Computed properties of BiSO3F (P21/m)

The starting structure is a calculated one, made by putting other elements into a structure from the Materials Project or the Crystallography Open Database and relaxing it with the learned potential PET-OMat.

The geometry is from PBEsol (our DFT code, 420 eV cutoff) under symmetry constraints. Single-point runs followed with G0W0@HSE06 (VASP).

Computing times, on virtual CPUs of a shared AMD EPYC server
Method | k-points | One run
PBEsol (our DFT code) | 5×4×4 | 40 s on 1 CPU
r2SCAN (VASP) | 5×4×4 | not given
HSE06 (our DFT code) | 4×3×3 | 65 s on 1 CPU
r2SCANh (VASP) | 3×2×2 | not given
G0W0@HSE06 (VASP) | 3×2×2 | not given
evGW@r2SCAN (VASP) | 3×2×2 | not given
G0W0+BSE (VASP) | 5×3×3 | not given
One run is the wall time to compute the 12-atom cell from scratch, at fixed geometry with those k-points, plus any analysis of its bands, orbitals and charges, which differs between methods. Semilocal runs correct the energies, forces and stresses of HSE06 (our DFT code) for a coarse k-mesh, and a single run's time leaves them out. The time of a method with +BSE in its name includes its semilocal bands and screening, but not the run whose gap it borrows.

The G0W0@HSE06 k-mesh misses a band edge, which was reached by a step of 0.78 eV along the PBEsol bands. Spin-orbit coupling is left out of the properties listed below, though the crystal holds Bi. The formation energy's elemental references include the S8 molecule.

The crystal is monoclinic (P21/m). Its primitive cell in POSCAR format:
BiSO3F
1.0
4.5524 0 0.0247
0 7.0995 0
-0.7054 0 6.4654
O F S Bi
6 2 2 2
Direct
0.1097 0.75 0.5149
0.8903 0.25 0.4851
0.0505 0.0848 0.1846
0.9495 0.9152 0.8154
0.9495 0.5848 0.8154
0.0505 0.4152 0.1846
0.5852 0.75 0.1669
0.4148 0.25 0.8331
0.8659 0.75 0.6588
0.1341 0.25 0.3412
0.0683 0.75 0.1545
0.9317 0.25 0.8455

Method | Band gap (eV) | Formation energy (eV/atom) | Volume per atom (Å³) | Mean static permittivity
PBEsol | 3.04 | −1.530 | 17.42 | 19.0
G0W0@HSE06 | 5.63 | n/a | n/a | n/a

In PBEsol the gap is indirect; the valence edge is mainly O p; the conduction edge is mainly Bi p. evGW@r2SCAN tends to overestimate gaps. The self-consistent evGW@r2SCAN in the program VASP gives a band gap of 5.84 eV. Local-orbital LDA in the program SIESTA has no result, as its relaxation didn't settle in 14 steps. Local-orbital LDA in the program CP2K has no result, as its relaxation didn't settle in 14 steps. Excitons were added by the Bethe-Salpeter equation (G0W0+BSE, in VASP), on PBEsol bands moved rigidly to the gap of G0W0@HSE06. The equation's k-mesh and limited bands can put its refractive index 5% off, or 10% near the absorption edge. Too narrow a borrowed gap puts the excitons too low by as much, and an index too high. In G0W0+BSE, the mean refractive index at 589 nm is 1.94.

At 0 K, PBEsol finds almost no stiffness against one strain, though the hybrid HSE06 in our DFT code finds no imaginary vibration at the zone centre.